Relaxed structures from a DFT study of P on Ta's site in Ta3N5 (Cmcm)

They can include metastable forms and reference structures, such as a clean host or a free molecule. Learned potentials proposed many of the starting structures, and made any amorphous part.

A periodic cell (N50PTa29), relaxed in r2SCAN:
80
Lattice="0 -10.2616 0 0 0 10.2984 -9.6807 -5.1308 0" pbc="T T T"
Ta -7.772 -11.631 0.586
Ta -3.865 -11.608 0.61
N -0.001 -6.985 0.607
Ta -5.814 -6.512 0.594
N -3.926 -7.12 0.673
Ta -1.916 -6.52 0.692
Ta -9.676 -6.394 0.719
N -5.81 -12.227 0.809
N -7.768 -7.097 0.779
N -1.917 -1.889 0.807
N -7.753 -9.782 1.223
N -3.891 -9.763 1.211
N -5.74 -4.668 1.207
N -1.923 -4.617 1.208
N -9.598 -14.7 1.459
N -7.77 -12.987 2.539
Ta -3.911 -8.219 2.538
N -2.132 -7.373 2.514
Ta -7.756 -8.267 2.574
N -9.668 -7.538 2.618
N -5.835 -7.53 2.574
Ta -5.749 -3.181 2.55
Ta -1.933 -3.115 2.563
N -3.847 -2.455 2.582
P -9.159 -13.84 2.853
N -7.795 -9.834 3.912
N -3.86 -9.773 3.919
N -5.773 -4.673 3.933
N -1.907 -4.663 3.912
N -9.276 -14.997 3.988
N -9.677 -12.562 4.019
N -5.84 -12.212 4.329
N -7.729 -7.191 4.42
N -3.887 -7.107 4.435
Ta -1.936 -6.594 4.386
N -1.928 -1.947 4.389
Ta -7.753 -11.692 4.505
Ta -3.863 -11.616 4.515
Ta -5.813 -6.529 4.544
Ta -9.662 -6.586 4.59
Ta -1.933 -3.815 5.739
Ta -9.678 -14.029 5.837
Ta -7.765 -8.918 5.764
Ta -3.868 -8.889 5.769
Ta -5.802 -3.779 5.762
N -7.738 -13.414 5.919
N -5.82 -8.33 5.937
N -1.906 -8.285 5.855
N -3.865 -3.183 5.901
N -0.003 -3.14 5.938
N -7.835 -10.795 6.326
N -1.817 -5.648 6.32
N -3.872 -10.749 6.361
N -5.849 -5.617 6.377
N -0.09 -0.474 6.402
N -9.677 -12.985 7.739
N -5.792 -12.954 7.716
Ta -7.714 -12.282 7.724
Ta -3.844 -12.271 7.723
N -7.782 -7.819 7.727
N -3.865 -7.804 7.702
Ta -5.825 -7.152 7.727
Ta -1.933 -7.097 7.714
N -1.922 -2.668 7.727
Ta -0.017 -1.957 7.811
N -1.988 -5.578 9.025
N -7.72 -10.73 9.059
N -3.87 -10.738 9.068
N -5.85 -5.602 9.055
N -0.004 -0.405 9.224
N -7.718 -13.406 9.531
N -5.838 -8.297 9.505
N -1.949 -8.263 9.545
N -3.864 -3.144 9.546
N -0.015 -3.087 9.597
Ta -7.774 -8.872 9.685
Ta -3.883 -8.863 9.667
Ta -5.796 -3.753 9.677
Ta -1.943 -3.772 9.673
Ta -0.014 -8.736 9.764

A periodic cell (N50PTa29, charge +2), relaxed in r2SCAN:
80
Lattice="0 -10.2616 0 0 0 10.2984 -9.6807 -5.1308 0" pbc="T T T"
N -0.032 -6.998 0.521
Ta -1.881 -6.41 0.469
Ta -3.918 -11.661 0.634
Ta -7.826 -11.629 0.562
Ta -9.672 -6.452 0.63
Ta -5.788 -6.512 0.59
N -5.873 -12.256 0.812
N -7.736 -7.067 0.777
N -1.948 -1.925 0.754
N -3.771 -7.09 0.965
N -7.852 -9.784 1.201
N -3.921 -9.807 1.208
N -5.797 -4.68 1.218
N -1.902 -4.607 1.202
N -9.638 -14.778 1.317
N -7.927 -12.996 2.584
Ta -7.858 -8.306 2.557
Ta -4.122 -8.298 2.562
N -5.903 -7.73 2.556
Ta -5.875 -3.173 2.557
Ta -1.978 -3.101 2.558
N -3.896 -2.457 2.564
N -0.034 -2.362 2.583
P -9.362 -13.882 2.654
N -0.819 -7.578 3.091
N -7.795 -9.806 3.921
N -3.866 -9.806 3.931
N -5.808 -4.677 3.929
N -1.962 -4.617 3.917
N -9.442 -14.882 3.958
N -3.852 -7.1 4.221
N -5.871 -12.228 4.308
N -0.085 -7.086 4.3
N -7.739 -7.118 4.372
N -1.947 -1.948 4.392
Ta -7.785 -11.664 4.529
Ta -3.898 -11.654 4.498
Ta -9.663 -6.512 4.538
Ta -5.827 -6.512 4.563
Ta -1.984 -6.441 4.562
Ta -7.754 -8.895 5.751
Ta -3.872 -8.937 5.755
Ta -5.824 -3.761 5.751
Ta -1.941 -3.701 5.754
N -7.756 -13.4 5.912
Ta -0.009 -8.88 5.854
N -5.805 -8.293 5.892
N -1.952 -8.289 5.91
N -9.676 -8.235 5.902
N -3.892 -3.148 5.891
N -7.817 -10.755 6.342
N -3.91 -10.754 6.367
N -5.811 -5.617 6.367
N -1.947 -5.59 6.355
N -0.054 -0.463 6.374
N -5.808 -12.969 7.713
Ta -7.719 -12.262 7.714
Ta -3.885 -12.271 7.717
N -7.751 -7.824 7.729
N -3.89 -7.827 7.704
N -0.012 -7.802 7.715
Ta -5.789 -7.152 7.722
Ta -1.978 -7.139 7.683
N -1.93 -2.679 7.721
Ta -9.669 -7.094 7.754
N -1.99 -5.546 9.028
N -7.686 -10.719 9.053
N -3.893 -10.744 9.061
N -5.767 -5.621 9.078
N -0.021 -0.422 9.136
N -7.742 -13.421 9.501
N -1.977 -8.261 9.495
N -3.894 -3.13 9.546
N -5.788 -8.274 9.561
N -9.675 -8.205 9.576
Ta -7.74 -8.864 9.666
Ta -3.869 -8.931 9.685
Ta -0.026 -8.774 9.68
Ta -5.825 -3.753 9.683
Ta -1.945 -3.665 9.675

A periodic cell (N50PTa29, charge +4), relaxed in r2SCAN:
80
Lattice="0 -10.2616 0 0 0 10.2984 -9.6807 -5.1308 0" pbc="T T T"
Ta -1.897 -6.414 0.48
Ta -3.925 -11.66 0.628
Ta -7.81 -11.64 0.557
Ta -9.665 -6.501 0.617
Ta -5.791 -6.525 0.585
N -0.052 -7.052 0.687
N -1.952 -1.943 0.746
N -5.877 -12.258 0.813
N -7.733 -7.103 0.76
N -3.776 -7.089 0.967
N -7.822 -9.802 1.203
N -3.917 -9.81 1.207
N -5.79 -4.689 1.215
N -1.923 -4.612 1.217
N -9.52 -14.842 1.314
P -9.19 -13.991 2.622
N -7.861 -13.034 2.638
Ta -7.855 -8.324 2.553
Ta -4.129 -8.302 2.551
N -5.915 -7.743 2.552
Ta -5.809 -3.204 2.552
Ta -1.981 -3.093 2.553
N -3.889 -2.442 2.572
N -0.033 -2.349 2.591
N -0.714 -7.606 2.994
N -7.88 -9.813 3.916
N -3.804 -9.771 3.944
N -0.23 -6.884 3.941
N -5.797 -4.665 3.947
N -1.946 -4.577 3.939
N -9.473 -14.854 3.967
N -3.881 -7.064 4.211
N -5.852 -12.179 4.309
N -7.743 -7.135 4.374
N -1.947 -1.941 4.401
Ta -7.715 -11.662 4.497
Ta -3.883 -11.62 4.507
Ta -9.661 -6.555 4.507
Ta -5.839 -6.511 4.57
Ta -2.111 -6.342 4.662
N -7.809 -13.376 5.842
Ta -7.753 -8.89 5.772
Ta -3.856 -8.916 5.771
N -1.885 -8.199 5.84
Ta -5.846 -3.757 5.766
Ta -1.968 -3.632 5.786
Ta -0.018 -8.963 5.91
N -5.795 -8.3 5.881
N -9.679 -8.205 5.904
N -3.922 -3.109 5.889
N -7.792 -10.763 6.325
N -3.89 -10.727 6.379
N -5.847 -5.613 6.372
N -2.083 -5.53 6.406
N -0.05 -0.485 6.411
N -5.845 -12.975 7.705
Ta -7.753 -12.259 7.701
Ta -3.913 -12.266 7.724
N -7.741 -7.848 7.724
N -3.86 -7.826 7.688
N -0.012 -7.845 7.733
Ta -5.781 -7.157 7.725
Ta -1.96 -7.129 7.716
N -1.945 -2.677 7.728
Ta -9.67 -7.129 7.779
N -1.925 -5.555 9.039
N -7.739 -10.741 9.06
N -3.903 -10.746 9.064
N -5.78 -5.63 9.076
N -0.045 -0.436 9.139
N -7.758 -13.416 9.518
N -1.964 -8.256 9.505
N -3.909 -3.139 9.536
N -5.779 -8.284 9.55
N -9.674 -8.224 9.577
Ta -7.73 -8.876 9.67
Ta -3.861 -8.935 9.69
Ta -0.015 -8.809 9.7
Ta -5.838 -3.765 9.679
Ta -1.961 -3.668 9.688

A periodic cell (N50PTa29, charge -2), relaxed in r2SCAN:
80
Lattice="0 -10.2616 0 0 0 10.2984 -9.6807 -5.1308 0" pbc="T T T"
N -9.675 -12.203 0.637
Ta -3.866 -11.637 0.598
Ta -5.798 -6.476 0.646
Ta -1.88 -6.521 0.631
Ta -0.018 -1.352 0.605
N -5.767 -12.233 0.691
Ta -7.768 -11.656 0.704
N -1.933 -2 0.745
N -3.857 -7.11 0.783
N -7.748 -7.037 0.781
N -3.895 -9.793 1.222
N -7.759 -9.748 1.227
N -0.292 -9.749 1.236
N -1.907 -4.66 1.23
N -5.806 -4.621 1.228
Ta -5.791 -13.306 2.575
N -7.555 -12.442 2.577
P -0.326 -8.684 2.571
Ta -3.867 -8.279 2.574
Ta -7.76 -8.21 2.573
N -1.867 -7.758 2.57
N -5.811 -7.537 2.574
Ta -1.933 -3.118 2.573
N -3.847 -2.395 2.572
N -0.013 -2.406 2.573
N -3.895 -9.792 3.929
N -7.759 -9.746 3.925
N -0.291 -9.745 3.909
N -1.912 -4.656 3.918
N -5.808 -4.62 3.922
Ta -7.772 -11.653 4.449
N -3.855 -7.105 4.358
N -7.75 -7.034 4.363
N -1.935 -1.999 4.399
N -9.676 -12.198 4.515
N -5.767 -12.233 4.455
Ta -5.801 -6.474 4.508
Ta -1.882 -6.512 4.522
Ta -3.868 -11.638 4.556
Ta -0.019 -1.348 4.55
Ta -0.024 -8.808 5.75
Ta -7.739 -8.909 5.758
Ta -3.891 -8.876 5.755
Ta -1.918 -3.76 5.769
Ta -5.808 -3.738 5.768
N -7.733 -13.411 5.909
N -9.665 -8.254 5.894
N -5.813 -8.27 5.895
N -1.964 -8.285 5.942
N -3.844 -3.17 5.937
N -7.708 -10.717 6.389
N -3.853 -10.729 6.382
N -9.62 -5.574 6.351
N -5.787 -5.602 6.367
N -1.944 -5.61 6.369
N -5.79 -12.935 7.725
Ta -3.833 -12.271 7.726
Ta -7.715 -12.235 7.725
N -7.738 -7.797 7.723
N -3.895 -7.825 7.726
N -0.003 -7.774 7.721
Ta -9.629 -7.092 7.728
Ta -5.804 -7.123 7.727
Ta -1.943 -7.131 7.726
N -1.899 -2.68 7.723
N -7.712 -10.718 9.063
N -3.845 -10.731 9.063
N -9.601 -5.576 9.092
N -5.791 -5.604 9.079
N -1.953 -5.611 9.079
N -7.734 -13.412 9.541
N -9.668 -8.259 9.547
N -1.962 -8.289 9.506
N -3.847 -3.174 9.513
N -5.814 -8.276 9.552
Ta -7.743 -8.907 9.691
Ta -3.892 -8.876 9.69
Ta -0.022 -8.812 9.694
Ta -1.925 -3.763 9.678
Ta -5.811 -3.74 9.677

A periodic cell (N50PTa29, charge -1, atomic moments summing to 0.7 μB), relaxed in r2SCAN:
80
Lattice="0 -10.2616 0 0 0 10.2984 -9.6807 -5.1308 0" pbc="T T T"
N -9.679 -12.185 0.603
Ta -3.869 -11.644 0.605
Ta -5.79 -6.474 0.634
Ta -1.878 -6.502 0.598
Ta -0.001 -1.374 0.598
N -5.776 -12.236 0.71
Ta -7.779 -11.658 0.712
N -1.929 -1.991 0.75
N -3.844 -7.101 0.808
N -7.741 -7.038 0.783
N -7.773 -9.75 1.226
N -3.905 -9.795 1.222
N -0.271 -9.736 1.244
N -1.903 -4.652 1.228
N -5.803 -4.626 1.229
Ta -5.808 -13.318 2.574
N -7.613 -12.503 2.575
P -0.468 -8.791 2.573
Ta -3.901 -8.286 2.572
Ta -7.76 -8.219 2.574
N -1.835 -7.812 2.572
N -5.812 -7.573 2.574
Ta -1.938 -3.116 2.574
N -3.85 -2.403 2.574
N -0.01 -2.388 2.574
N -3.898 -9.793 3.928
N -7.764 -9.749 3.925
N -0.272 -9.735 3.903
N -1.903 -4.652 3.923
N -5.805 -4.626 3.922
N -3.845 -7.1 4.336
N -5.776 -12.236 4.436
Ta -7.78 -11.658 4.44
N -7.742 -7.036 4.363
N -1.931 -1.99 4.397
N -9.679 -12.187 4.544
Ta -3.87 -11.642 4.548
Ta -5.792 -6.473 4.519
Ta -1.88 -6.501 4.55
Ta -0.002 -1.37 4.554
Ta -7.731 -8.909 5.758
Ta -3.886 -8.884 5.754
Ta -0.007 -8.782 5.774
Ta -5.803 -3.737 5.764
Ta -1.919 -3.745 5.767
N -7.728 -13.408 5.908
N -5.806 -8.27 5.895
N -1.963 -8.279 5.946
N -9.66 -8.239 5.889
N -3.845 -3.163 5.933
N -9.62 -5.563 6.338
N -7.702 -10.719 6.382
N -3.852 -10.73 6.38
N -5.781 -5.601 6.366
N -1.952 -5.6 6.372
N -9.679 -12.918 7.723
N -5.786 -12.932 7.725
Ta -3.83 -12.264 7.726
Ta -7.697 -12.223 7.725
N -7.739 -7.792 7.724
N -3.894 -7.823 7.725
Ta -9.628 -7.072 7.725
Ta -5.803 -7.121 7.726
Ta -1.96 -7.134 7.724
N -1.891 -2.668 7.725
N -7.696 -10.719 9.065
N -3.841 -10.731 9.067
N -9.61 -5.563 9.107
N -5.784 -5.602 9.08
N -1.954 -5.601 9.073
N -7.729 -13.408 9.543
N -1.962 -8.279 9.503
N -3.846 -3.165 9.517
N -5.808 -8.273 9.554
N -9.663 -8.241 9.556
Ta -7.734 -8.909 9.69
Ta -3.888 -8.882 9.691
Ta -0.006 -8.785 9.671
Ta -5.805 -3.737 9.681
Ta -1.922 -3.748 9.68

A periodic cell (N50PTa29, charge +3, atomic moments summing to 0.7 μB), relaxed in r2SCAN:
80
Lattice="0 -10.2616 0 0 0 10.2984 -9.6807 -5.1308 0" pbc="T T T"
Ta -1.885 -6.415 0.473
Ta -3.924 -11.658 0.63
Ta -7.818 -11.632 0.551
N -0.038 -7.033 0.598
Ta -9.669 -6.483 0.617
Ta -5.788 -6.515 0.587
N -5.875 -12.257 0.811
N -7.733 -7.088 0.769
N -1.95 -1.936 0.75
N -3.773 -7.091 0.963
N -7.844 -9.794 1.203
N -3.918 -9.806 1.21
N -5.792 -4.684 1.215
N -1.908 -4.613 1.211
N -9.572 -14.82 1.315
P -9.26 -13.95 2.639
N -7.884 -13.024 2.618
Ta -7.845 -8.313 2.554
Ta -4.123 -8.296 2.561
N -5.903 -7.729 2.553
Ta -5.839 -3.187 2.556
Ta -1.982 -3.095 2.557
N -3.893 -2.442 2.567
N -0.032 -2.355 2.591
N -0.756 -7.597 3.061
N -7.791 -9.799 3.92
N -3.845 -9.79 3.937
N -5.793 -4.672 3.935
N -1.982 -4.593 3.93
N -9.459 -14.873 3.973
N -0.147 -6.925 4.088
N -3.86 -7.086 4.219
N -5.87 -12.211 4.311
N -7.738 -7.121 4.37
N -1.951 -1.944 4.395
Ta -7.769 -11.659 4.499
Ta -3.902 -11.637 4.504
Ta -9.661 -6.548 4.52
Ta -5.827 -6.509 4.567
Ta -2.039 -6.378 4.629
Ta -7.75 -8.895 5.76
Ta -3.864 -8.927 5.763
Ta -5.841 -3.758 5.756
Ta -1.963 -3.658 5.772
N -7.786 -13.39 5.875
Ta -0.021 -8.938 5.882
N -5.801 -8.296 5.888
N -9.678 -8.213 5.9
N -1.921 -8.243 5.878
N -3.91 -3.128 5.892
N -7.836 -10.761 6.33
N -3.9 -10.74 6.373
N -5.83 -5.615 6.37
N -2.01 -5.555 6.389
N -0.053 -0.472 6.402
N -5.829 -12.971 7.705
Ta -7.74 -12.263 7.7
Ta -3.904 -12.268 7.721
N -7.746 -7.838 7.727
N -3.877 -7.824 7.694
N -0.014 -7.829 7.723
Ta -5.787 -7.153 7.724
Ta -1.973 -7.139 7.706
N -1.94 -2.681 7.723
Ta -9.669 -7.116 7.77
N -1.959 -5.551 9.035
N -7.707 -10.729 9.054
N -3.899 -10.746 9.062
N -5.775 -5.624 9.076
N -0.034 -0.434 9.136
N -7.752 -13.42 9.505
N -1.97 -8.263 9.5
N -3.903 -3.135 9.541
N -5.781 -8.28 9.556
N -9.675 -8.219 9.575
Ta -7.731 -8.87 9.67
Ta -3.864 -8.936 9.69
Ta -0.02 -8.793 9.692
Ta -5.834 -3.758 9.682
Ta -1.955 -3.668 9.682

A periodic cell (N50PTa29), relaxed in r2SCAN:
80
Lattice="0 -10.2616 0 0 0 10.2984 -9.6807 -5.1308 0" pbc="T T T"
Ta -7.72 -11.628 0.631
Ta -3.877 -11.638 0.595
Ta -9.677 -6.483 0.62
Ta -5.795 -6.51 0.6
Ta -1.948 -6.497 0.633
N -5.796 -12.239 0.761
N -7.743 -7.098 0.759
N -3.881 -7.114 0.755
N 0 -7.07 0.769
N -1.937 -1.967 0.76
N -7.729 -9.761 1.222
N -3.874 -9.791 1.213
N -5.807 -4.66 1.212
N -1.954 -4.632 1.222
N 0.001 -9.787 1.286
N -7.724 -12.709 2.541
N -1.96 -7.582 2.542
Ta -3.864 -8.275 2.581
Ta -7.726 -8.239 2.574
Ta -0.013 -8.214 2.567
N -5.787 -7.566 2.583
Ta -5.838 -3.142 2.583
Ta -1.973 -3.108 2.579
N -3.895 -2.436 2.585
N 0 -2.402 2.6
N -7.712 -9.763 3.922
N -3.854 -9.811 3.925
N -5.826 -4.68 3.923
N -1.964 -4.631 3.92
N -9.677 -14.81 4.076
N 0 -6.896 4.158
N -5.869 -12.296 4.444
N -3.812 -7.164 4.439
N -7.715 -7.103 4.395
N -1.964 -1.972 4.398
Ta -3.913 -11.659 4.524
Ta -7.81 -11.613 4.519
Ta -9.675 -6.548 4.492
Ta -5.762 -6.524 4.529
Ta -1.866 -6.479 4.524
P 0 -9.16 5.657
Ta -7.718 -8.879 5.772
Ta -3.777 -8.907 5.784
Ta -5.914 -3.779 5.787
Ta -1.967 -3.748 5.773
N -8.13 -13.518 5.922
N -5.748 -8.367 5.909
N -1.536 -8.381 5.925
N -9.678 -8.196 5.868
N -3.929 -3.234 5.905
N -3.835 -10.768 6.364
N -7.758 -10.75 6.359
N -5.84 -5.64 6.366
N -1.922 -5.62 6.36
N 0 -0.396 6.351
N -5.877 -13.002 7.65
Ta -7.819 -12.254 7.745
Ta -3.893 -12.306 7.702
N -3.801 -7.874 7.657
N -7.736 -7.798 7.694
Ta -5.771 -7.179 7.71
Ta -9.674 -7.054 7.705
N -1.941 -2.662 7.688
Ta -1.843 -7.126 7.751
N -9.675 -12.773 8.008
N -3.899 -10.76 9.054
N -7.738 -10.727 9.082
N -9.674 -5.578 9.09
N -5.779 -5.628 9.056
N -1.943 -5.597 9.083
N -5.799 -8.295 9.506
N -3.88 -3.163 9.505
N 0 -3.128 9.501
N -7.719 -13.42 9.584
N -1.954 -8.299 9.576
Ta -7.756 -8.879 9.673
Ta -3.865 -8.908 9.672
Ta 0 -8.844 9.711
Ta -5.82 -3.778 9.674
Ta -1.933 -3.748 9.677

A periodic cell (N50PTa29, charge +2), relaxed in r2SCAN:
80
Lattice="0 -10.2616 0 0 0 10.2984 -9.6807 -5.1308 0" pbc="T T T"
Ta -7.766 -11.631 0.617
Ta -3.905 -11.644 0.587
Ta -9.675 -6.497 0.63
Ta -5.795 -6.502 0.604
Ta -1.961 -6.484 0.623
N -5.835 -12.241 0.744
N -3.882 -7.103 0.749
N -1.949 -1.96 0.731
N -7.738 -7.105 0.751
N -0.026 -7.094 0.787
N -7.728 -9.775 1.212
N -3.874 -9.786 1.201
N -5.828 -4.649 1.2
N -1.973 -4.619 1.211
N -0.029 -9.791 1.302
Ta -1.988 -3.066 2.534
N -7.758 -12.724 2.561
Ta -3.882 -8.288 2.584
Ta -7.737 -8.241 2.557
Ta -0.037 -8.213 2.621
N -5.788 -7.564 2.57
N -1.982 -7.553 2.552
Ta -5.842 -3.122 2.569
N -3.904 -2.41 2.558
N -0.006 -2.387 2.581
N -7.763 -9.783 3.903
N -3.916 -9.812 3.905
N -5.782 -4.679 3.894
N -1.983 -4.582 3.877
N -0.037 -9.647 4.205
N -0.04 -6.923 4.227
N -5.859 -12.302 4.42
N -7.725 -7.125 4.361
Ta -1.909 -6.378 4.388
N -1.964 -1.974 4.395
Ta -7.813 -11.63 4.482
Ta -3.916 -11.649 4.524
N -3.816 -7.204 4.492
Ta -5.798 -6.503 4.49
Ta -0.003 -1.428 4.496
Ta -7.833 -8.927 5.747
P -9.338 -14.39 5.766
Ta -4.091 -8.889 5.769
Ta -5.856 -3.785 5.764
Ta -1.989 -3.719 5.794
N -7.913 -13.554 5.915
N -5.881 -8.411 5.892
N -3.909 -3.203 5.906
N -0.034 -3.075 5.859
N -7.8 -10.777 6.336
N -5.854 -5.661 6.33
N -1.968 -5.646 6.28
N -3.882 -10.762 6.355
N -9.336 -5.641 6.355
N -0.786 -8.393 6.642
N -3.82 -7.827 7.556
N -5.856 -12.964 7.655
Ta -7.753 -12.251 7.735
Ta -3.892 -12.266 7.702
N -7.744 -7.839 7.7
Ta -9.65 -7.078 7.734
Ta -5.831 -7.133 7.739
Ta -1.96 -7.019 7.734
N -1.937 -2.668 7.691
N -0.031 -7.753 7.753
N -5.813 -5.614 9.046
N -7.782 -10.741 9.066
N -3.889 -10.743 9.053
N -1.914 -5.577 9.075
N -0.033 -0.45 9.09
N -7.783 -13.413 9.531
N -9.676 -8.263 9.523
N -5.788 -8.288 9.493
N -1.959 -8.272 9.533
N -3.901 -3.159 9.507
Ta -7.748 -8.884 9.671
Ta -3.856 -8.905 9.695
Ta -5.842 -3.756 9.678
Ta -1.943 -3.713 9.677
Ta -0.043 -8.878 9.755

A periodic cell (N50PTa29, charge +4), relaxed in r2SCAN:
80
Lattice="0 -10.2616 0 0 0 10.2984 -9.6807 -5.1308 0" pbc="T T T"
Ta -7.751 -11.591 0.635
Ta -3.897 -11.636 0.619
Ta -9.667 -6.532 0.631
Ta -5.801 -6.491 0.626
N -0.014 -7.08 0.748
Ta -1.972 -6.472 0.673
N -5.835 -12.231 0.768
N -7.735 -7.116 0.781
N -3.887 -7.088 0.777
N -1.947 -1.968 0.758
N -7.739 -9.76 1.237
N -3.855 -9.774 1.222
N -5.847 -4.635 1.228
N -1.933 -4.612 1.23
N -9.642 -14.922 1.264
Ta -0.015 -8.246 2.466
N -1.957 -7.51 2.549
N -7.784 -12.676 2.599
Ta -3.886 -8.278 2.594
Ta -7.763 -8.24 2.602
N -5.802 -7.58 2.61
Ta -5.845 -3.106 2.579
Ta -1.974 -3.067 2.58
N -3.908 -2.411 2.595
N -0.018 -2.337 2.618
N -7.888 -9.824 3.928
N -3.923 -9.801 3.917
N -5.774 -4.655 3.924
N -1.959 -4.621 3.895
N -0.353 -9.633 4.023
N -7.758 -7.085 4.399
Ta -1.967 -6.423 4.409
N -1.963 -2.009 4.438
N -5.875 -12.264 4.467
Ta -7.787 -11.681 4.545
Ta -3.896 -11.636 4.545
N -0.098 -7.33 4.476
N -3.828 -7.178 4.5
Ta -5.831 -6.488 4.495
Ta -0.033 -1.312 4.521
N -0.59 -8.611 5.01
Ta -7.86 -8.921 5.763
Ta -4.094 -8.887 5.763
Ta -5.791 -3.803 5.788
Ta -1.951 -3.744 5.812
N -5.897 -8.423 5.914
N -3.871 -3.205 5.94
N -0.035 -2.997 5.886
N -7.805 -13.566 6.004
N -1.848 -5.718 6.288
P -9.284 -14.156 6.363
N -7.886 -10.777 6.364
N -3.834 -10.743 6.372
N -5.825 -5.661 6.351
N -9.498 -5.486 6.411
N -3.761 -7.789 7.539
N -0.075 -8.023 7.592
N -5.812 -12.88 7.705
Ta -3.847 -12.237 7.727
N -7.742 -7.809 7.721
N -1.918 -2.691 7.723
Ta -7.665 -12.228 7.777
Ta -9.658 -7.082 7.756
Ta -5.821 -7.123 7.756
Ta -1.949 -7.001 7.824
N -7.731 -10.72 9.083
N -3.849 -10.73 9.084
N -5.811 -5.606 9.076
N -1.965 -5.573 9.082
N -0.043 -0.464 9.105
N -7.783 -13.416 9.498
N -9.668 -8.255 9.54
N -5.764 -8.282 9.5
N -3.893 -3.151 9.537
N -1.93 -8.248 9.555
Ta -7.726 -8.858 9.688
Ta -3.84 -8.9 9.723
Ta -0.021 -8.895 9.724
Ta -5.827 -3.747 9.704
Ta -1.951 -3.694 9.712

A periodic cell (N50PTa29, charge -2), relaxed in r2SCAN:
80
Lattice="0 -10.2616 0 0 0 10.2984 -9.6807 -5.1308 0" pbc="T T T"
Ta -7.734 -11.633 0.62
Ta -3.868 -11.625 0.616
Ta -5.823 -6.497 0.625
Ta -1.946 -6.485 0.618
Ta -0.016 -1.342 0.629
N -5.801 -12.229 0.766
N -7.766 -7.086 0.771
N -3.89 -7.087 0.763
N -0.006 -7.078 0.768
N -1.944 -1.955 0.774
N -7.746 -9.782 1.232
N -3.894 -9.78 1.232
N -5.801 -4.643 1.225
N -1.943 -4.632 1.232
N -0.028 -9.776 1.282
N -7.732 -12.691 2.563
Ta -7.759 -8.256 2.568
Ta -3.894 -8.243 2.572
Ta -0.013 -8.231 2.601
N -5.827 -7.572 2.554
N -1.953 -7.585 2.574
Ta -5.819 -3.114 2.59
Ta -1.96 -3.124 2.599
N -3.88 -2.429 2.588
N -0.009 -2.428 2.583
N -7.75 -9.797 3.927
N -3.9 -9.774 3.924
N -5.818 -4.66 3.921
N -1.95 -4.636 3.946
N -9.489 -14.851 4.049
N -0.005 -7.032 4.314
N -5.821 -12.26 4.417
N -7.728 -7.14 4.369
N -3.898 -7.09 4.356
N -1.932 -1.91 4.392
Ta -7.788 -11.653 4.531
Ta -3.877 -11.61 4.548
Ta -9.652 -6.51 4.513
Ta -5.813 -6.51 4.541
Ta -1.912 -6.562 4.595
P -9.374 -14.288 5.695
Ta -7.753 -8.908 5.762
Ta -3.859 -8.846 5.779
Ta -5.807 -3.767 5.77
Ta -1.928 -3.762 5.753
N -7.808 -13.525 5.924
N -9.672 -8.274 5.888
N -5.829 -8.285 5.922
N -2.015 -8.189 5.925
N -3.861 -3.173 5.918
N -9.412 -5.608 6.341
N -7.738 -10.774 6.372
N -3.87 -10.734 6.378
N -5.807 -5.622 6.377
N -1.905 -5.58 6.411
N -5.815 -12.978 7.707
Ta -7.784 -12.297 7.723
Ta -3.866 -12.266 7.711
N -7.756 -7.853 7.737
Ta -5.82 -7.158 7.733
Ta -1.915 -7.173 7.679
Ta -9.655 -7.061 7.708
N -1.916 -2.629 7.722
N -3.913 -7.843 7.771
N -0.006 -7.734 7.882
N -7.757 -10.743 9.082
N -3.897 -10.735 9.077
N -5.822 -5.611 9.073
N -1.958 -5.601 9.089
N -0.023 -0.448 9.093
N -3.867 -3.149 9.532
N -0.008 -3.135 9.543
N -7.729 -13.425 9.574
N -5.841 -8.285 9.565
N -1.968 -8.291 9.569
Ta -7.781 -8.893 9.673
Ta -3.901 -8.877 9.676
Ta -0.027 -8.828 9.674
Ta -5.808 -3.756 9.673
Ta -1.935 -3.755 9.666

A periodic cell (N50PTa29, charge -1, atomic moments summing to 0.7 μB), relaxed in r2SCAN:
80
Lattice="0 -10.2616 0 0 0 10.2984 -9.6807 -5.1308 0" pbc="T T T"
Ta -7.728 -11.638 0.634
Ta -3.872 -11.624 0.613
Ta -5.818 -6.497 0.62
Ta -1.954 -6.491 0.615
Ta -0.017 -1.342 0.638
N -5.8 -12.231 0.765
N -7.766 -7.09 0.769
N -3.891 -7.095 0.76
N -0.007 -7.083 0.777
N -1.946 -1.96 0.774
N -7.748 -9.777 1.231
N -3.892 -9.781 1.228
N -5.803 -4.645 1.222
N -1.948 -4.636 1.231
N -0.025 -9.785 1.3
N -7.725 -12.693 2.555
Ta -3.89 -8.25 2.577
Ta -7.747 -8.245 2.567
Ta -0.018 -8.21 2.587
N -5.82 -7.564 2.562
N -1.958 -7.589 2.57
Ta -5.823 -3.125 2.591
Ta -1.977 -3.126 2.591
N -3.885 -2.434 2.588
N -0.01 -2.417 2.598
N -7.717 -9.775 3.925
N -3.903 -9.78 3.923
N -5.813 -4.665 3.926
N -1.977 -4.632 3.949
N -9.506 -14.828 4.086
N 0 -6.955 4.24
N -5.833 -12.268 4.428
N -7.73 -7.128 4.376
N -3.884 -7.108 4.377
N -1.946 -1.916 4.389
Ta -7.786 -11.617 4.514
Ta -3.895 -11.612 4.544
Ta -9.673 -6.55 4.496
Ta -5.8 -6.518 4.539
Ta -1.897 -6.552 4.585
P -9.293 -14.36 5.662
Ta -7.738 -8.89 5.775
Ta -3.827 -8.853 5.782
Ta -5.806 -3.776 5.776
Ta -1.939 -3.762 5.756
N -7.857 -13.542 5.91
N -5.819 -8.292 5.922
N -9.679 -8.207 5.876
N -1.954 -8.218 5.92
N -3.871 -3.186 5.923
N -7.78 -10.768 6.364
N -3.86 -10.741 6.375
N -9.448 -5.566 6.36
N -5.809 -5.624 6.376
N -1.877 -5.586 6.407
N -5.839 -12.976 7.687
Ta -3.875 -12.269 7.714
N -7.761 -7.85 7.729
N -3.898 -7.848 7.75
Ta -5.809 -7.164 7.731
Ta -1.895 -7.18 7.681
Ta -9.666 -7.07 7.737
N -1.924 -2.635 7.721
Ta -7.799 -12.274 7.751
N 0 -7.725 7.918
N -7.749 -10.739 9.084
N -3.903 -10.739 9.074
N -5.825 -5.614 9.069
N -1.964 -5.604 9.09
N -0.017 -0.45 9.099
N -3.878 -3.153 9.522
N -0.012 -3.135 9.531
N -7.731 -13.418 9.582
N -5.836 -8.285 9.553
N -1.965 -8.298 9.568
Ta -7.776 -8.888 9.682
Ta -3.895 -8.882 9.678
Ta -0.026 -8.836 9.691
Ta -5.817 -3.763 9.673
Ta -1.946 -3.76 9.668
